Relaxed structures: HfSnS2Se2

In HfSnS2Se2, one S atom in 8 (next to 3 Sn) was replaced by P, Cl or Br. All runs used one cell of 24 atoms, in which the atoms and the lattice relaxed.

HfSnS2Se2 (C2/m), relaxed in r2SCAN+D3(BJ):
{"group": "C2/m", "cell": {"a": 25.142, "b": 3.72, "c": 6.431, "beta": 103.94}, "sites": [["Hf", "4i", 0.2498, 0.5, 0.7544], ["S", "4i", 0.059, 0, 0.3884], ["S", "4i", 0.1928, 0, 0.8608], ["Se", "4i", 0.066, 0.5, 0.8956], ["Se", "4i", 0.1856, 0.5, 0.3576], ["Sn", "2a", 0, 0, 0], ["Sn", "2d", 0, 0.5, 0.5]]}

HfSnS2Se2 (started in C2/m), relaxed in rVV10 (doubtful: it relaxed to a cell whose proportions differ from the given one's by over 8%):
{"group": "P-1", "cell": {"a": 3.783, "b": 6.538, "c": 12.631, "alpha": 75.89, "beta": 81.4, "gamma": 90.0}, "sites": [["Hf", "2i", 0.2505, 0.2457, 0.4991], ["S", "2i", 0.061, 0.3904, 0.8779], ["S", "2i", 0.1921, 0.86, 0.616], ["Se", "2i", 0.3158, 0.6437, 0.3683], ["Se", "2i", 0.4318, 0.1025, 0.1366], ["Sn", "1a", 0, 0, 0], ["Sn", "1e", 0.5, 0.5, 0]]}

P substituting for S (next to 3 Sn) in HfSnS2Se2 (C2/m), 1 in 8, spin-polarized, relaxed in r2SCAN+D3(BJ):
24
Lattice="-1.6503 -3.7126 6.1949 -1.6488 3.7121 6.195 -11.0819 1.8539 -6.0389" pbc="T T T"
Sn -11.077 1.852 -6.002
S -10.76 1.852 -1.496
Se -4.706 1.855 -0.022
Se -8.024 0.001 0.178
Sn -12.729 1.852 0.156
Se -11.396 0.022 1.604
Se -11.395 3.681 1.603
Hf -6.781 -1.857 1.656
P -2.046 -0.002 1.663
Hf -6.78 1.856 1.655
S -5.695 0 3.005
S -5.695 3.713 3.007
Sn -0.82 -1.832 3.079
Sn -0.82 1.829 3.078
S -8.684 -1.855 3.344
S -8.681 1.856 3.345
Hf -7.597 0.001 4.693
S -12.473 1.851 4.657
Hf -7.599 3.713 4.695
Se -2.949 -1.852 4.752
Se -2.949 1.849 4.751
Se -6.356 1.858 6.173
Se -9.671 0 6.373
S -3.591 -0.001 7.877

P substituting for S (next to 3 Sn) in HfSnS2Se2 (C2/m), 1 in 8, spin-polarized, relaxed in rVV10 (doubtful: it relaxed to a cell whose proportions differ from the given one's by over 8%):
24
Lattice="-1.6878 -3.7734 6.2924 -1.6877 3.7737 6.2926 -11.0119 1.8863 -6.0469" pbc="T T T"
Sn -10.997 1.886 -6.003
S -10.679 1.886 -1.424
Se -4.667 1.886 0.024
Se -8.034 0.001 0.222
Hf -6.773 -1.887 1.727
Se -11.319 0.035 1.724
P -2.085 -0.001 1.685
Hf -6.771 1.888 1.727
Se -11.318 3.737 1.724
Sn -0.838 -1.858 3.123
S -5.688 0 3.094
Sn -0.84 1.857 3.122
S -5.689 3.775 3.096
S -8.701 -1.886 3.442
S -8.697 1.887 3.444
Se -3.028 -1.884 4.817
Hf -7.617 0.001 4.807
S -12.432 1.885 4.821
Se -3.028 1.883 4.817
Hf -7.618 3.774 4.812
Sn -1.689 0 6.289
Se -6.355 1.888 6.317
Se -9.72 0 6.514
S -3.679 0 7.998

Cl substituting for S (next to 3 Sn) in HfSnS2Se2 (C2/m), 1 in 8, relaxed in r2SCAN+D3(BJ):
24
Lattice="-1.6132 -3.7371 6.2387 -1.6141 3.7427 6.2418 -11.0236 1.8688 -6.1246" pbc="T T T"
S -10.72 1.871 -1.635
Se -4.679 1.872 -0.063
Se -7.974 0.005 0.181
Se -11.368 -0.004 1.559
Se -11.369 3.743 1.558
Hf -6.735 -1.868 1.651
Cl -2.044 0.005 1.708
Hf -6.731 1.872 1.653
S -5.646 0.001 2.996
S -5.647 3.743 2.997
Sn -13.385 0.079 3.293
Sn -13.386 3.667 3.294
S -8.621 -1.868 3.361
S -8.622 1.873 3.362
Hf -7.535 0.002 4.706
S -12.201 1.871 4.662
Hf -7.534 3.743 4.706
Se -2.908 -1.874 4.776
Se -2.907 1.881 4.777
Sn -1.647 0.002 6.226
Se -6.295 1.872 6.177
Sn -14.166 1.874 6.288
Se -9.589 0.001 6.42
S -3.552 0.003 7.974

Cl substituting for S (next to 3 Sn) in HfSnS2Se2 (C2/m), 1 in 8, relaxed in rVV10 (doubtful: it relaxed to a cell whose proportions differ from the given one's by over 8%):
24
Lattice="-1.6291 -3.799 6.3481 -1.63 3.8057 6.3519 -10.9363 1.8995 -6.1815" pbc="T T T"
S -10.602 1.902 -1.604
Se -4.621 1.905 -0.045
Se -7.959 0.006 0.212
Se -11.253 -0.001 1.644
Se -11.254 3.801 1.643
Hf -6.698 -1.899 1.707
Cl -2.103 0.006 1.738
Hf -6.692 1.903 1.71
S -5.609 0.001 3.066
S -5.607 3.806 3.068
S -8.603 -1.9 3.449
Sn -13.316 0.08 3.406
Sn -13.317 3.729 3.407
S -8.603 1.905 3.45
Hf -7.517 0.002 4.808
S -12.105 1.903 4.799
Hf -7.513 3.806 4.809
Se -2.967 -1.898 4.853
Se -2.965 1.907 4.854
Sn -1.669 0.002 6.337
Se -6.254 1.902 6.304
Sn -14.112 1.906 6.453
Se -9.59 0.001 6.562
S -3.61 0.004 8.112

Br substituting for S (next to 3 Sn) in HfSnS2Se2 (C2/m), 1 in 8, relaxed in r2SCAN+D3(BJ):
24
Lattice="-1.5996 -3.7428 6.2569 -1.6001 3.7489 6.2604 -11.1005 1.8708 -6.1858" pbc="T T T"
S -10.766 1.873 -1.66
Se -4.727 1.879 -0.116
Se -8.011 0.004 0.144
Se -11.404 -0.002 1.541
Se -11.405 3.745 1.54
Hf -6.773 -1.873 1.612
Hf -6.769 1.876 1.615
Br -2.177 0.005 1.699
S -5.687 0.001 2.958
S -5.682 3.748 2.959
S -8.655 -1.873 3.33
Sn -13.417 0.083 3.287
S -8.655 1.878 3.331
Sn -13.418 3.669 3.288
Hf -7.574 0.002 4.672
S -12.227 1.874 4.653
Hf -7.564 3.749 4.676
Se -2.869 -1.885 4.824
Se -2.868 1.894 4.824
Se -6.329 1.869 6.143
Sn -1.616 0.002 6.268
Sn -14.183 1.877 6.288
Se -9.616 0.001 6.403
S -3.51 0.004 8.031

Br substituting for S (next to 3 Sn) in HfSnS2Se2 (C2/m), 1 in 8, relaxed in rVV10 (doubtful: it relaxed to a cell whose proportions differ from the given one's by over 8%):
24
Lattice="-1.616 -3.8044 6.3641 -1.6169 3.8119 6.3684 -11.0269 1.9019 -6.2437" pbc="T T T"
S -10.662 1.905 -1.631
Se -4.679 1.913 -0.1
Se -8.005 0.006 0.174
Se -11.3 0.005 1.62
Se -11.301 3.801 1.619
Hf -6.746 -1.904 1.668
Br -2.235 0.005 1.728
Hf -6.74 1.908 1.671
S -5.66 0.001 3.027
S -5.651 3.812 3.028
S -8.648 -1.905 3.415
Sn -13.358 0.085 3.395
S -8.647 1.911 3.417
Sn -13.361 3.732 3.395
Hf -7.568 0.002 4.771
S -12.14 1.907 4.783
Hf -7.553 3.812 4.777
Se -2.928 -1.915 4.899
Se -2.926 1.926 4.899
Se -6.299 1.898 6.267
Sn -1.641 0.003 6.375
Sn -14.136 1.909 6.448
Se -9.628 0.001 6.542
S -3.568 0.004 8.167
